Relaxed structures: BaNiO3

In BaNiO3, one Ni atom in 6 was replaced by Si, Ge or Se. All runs used one cell of 30 atoms, in which the atoms and the lattice relaxed.

Si substituting for Ni in BaNiO3 (P63mc), 1 in 6, relaxed in PBEsol (our DFT code):
{"group": "R3", "cell": {"a": 9.689, "c": 14.303}, "sites": [["Ba", "9b", 0.0006, 0.6685, 0.159], ["Ba", "9b", 0.0026, 0.3341, 0.33], ["Ni", "3a", 0, 0, 0.0868], ["Ni", "3a", 0, 0, 0.2543], ["Ni", "3a", 0, 0, 0.4216], ["Ni", "3a", 0, 0, 0.5887], ["Ni", "3a", 0, 0, 0.7565], ["O", "9b", 0, 0.1481, 0.1709], ["O", "9b", 0.0001, 0.8556, 0.0004], ["O", "9b", 0.0003, 0.1482, 0.5053], ["O", "9b", 0.0004, 0.8523, 0.6726], ["O", "9b", 0.1447, 0.0002, 0.8432], ["O", "9b", 0.1484, 0.1478, 0.3381], ["Si", "3a", 0, 0, 0.9216]]}

Ge substituting for Ni in BaNiO3 (P63mc), 1 in 6, relaxed in PBEsol (our DFT code):
{"group": "R3", "cell": {"a": 9.711, "c": 14.446}, "sites": [["Ba", "9b", 0.001, 0.6646, 0.8243], ["Ba", "9b", 0.0047, 0.3345, 0.3306], ["Ge", "3a", 0, 0, 0.9214], ["Ni", "3a", 0, 0, 0.0902], ["Ni", "3a", 0, 0, 0.2562], ["Ni", "3a", 0, 0, 0.4218], ["Ni", "3a", 0, 0, 0.5872], ["Ni", "3a", 0, 0, 0.7532], ["O", "9b", 0.0002, 0.8505, 0.0072], ["O", "9b", 0.0003, 0.148, 0.5047], ["O", "9b", 0.0005, 0.853, 0.6704], ["O", "9b", 0.1473, 0.0001, 0.1734], ["O", "9b", 0.1481, 0.1474, 0.3392], ["O", "9b", 0.1503, 0.0003, 0.8362]]}

Se substituting for Ni in BaNiO3 (P63mc), 1 in 6, spin-polarized, relaxed in PBEsol (our DFT code):
{"group": "R3", "cell": {"a": 9.704, "c": 14.652}, "sites": [["Ba", "9b", 0.0037, 0.3443, 0.9932], ["Ba", "9b", 0.0051, 0.6607, 0.8275], ["Ni", "3a", 0, 0, 0.0931], ["Ni", "3a", 0, 0, 0.2592], ["Ni", "3a", 0, 0, 0.4242], ["Ni", "3a", 0, 0, 0.5878], ["Ni", "3a", 0, 0, 0.7512], ["O", "9b", 0, 0.8485, 0.989], ["O", "9b", 0.0014, 0.8535, 0.6712], ["O", "9b", 0.0015, 0.1487, 0.5071], ["O", "9b", 0.1451, 0.001, 0.8372], ["O", "9b", 0.1493, 0.1476, 0.3436], ["O", "9b", 0.1537, 0.0001, 0.1816], ["Se", "3a", 0, 0, 0.9211]]}

Se substituting for Ni in BaNiO3 (P63mc), 1 in 6, spin-polarized, relaxed in r2SCAN (VASP) (doubtful):
{"group": "R3", "cell": {"a": 9.812, "c": 14.646}, "sites": [["Ba", "9b", 0.0045, 0.3434, 0.9988], ["Ba", "9b", 0.0052, 0.6601, 0.8338], ["Ni", "3a", 0, 0, 0.0919], ["Ni", "3a", 0, 0, 0.2578], ["Ni", "3a", 0, 0, 0.4227], ["Ni", "3a", 0, 0, 0.5861], ["Ni", "3a", 0, 0, 0.7492], ["O", "9b", 0.0001, 0.8503, 0.9865], ["O", "9b", 0.0011, 0.8542, 0.6695], ["O", "9b", 0.0017, 0.1478, 0.5056], ["O", "9b", 0.1435, 0.0009, 0.8356], ["O", "9b", 0.1483, 0.147, 0.3425], ["O", "9b", 0.1541, 0.0004, 0.1813], ["Se", "3a", 0, 0, 0.919]]}
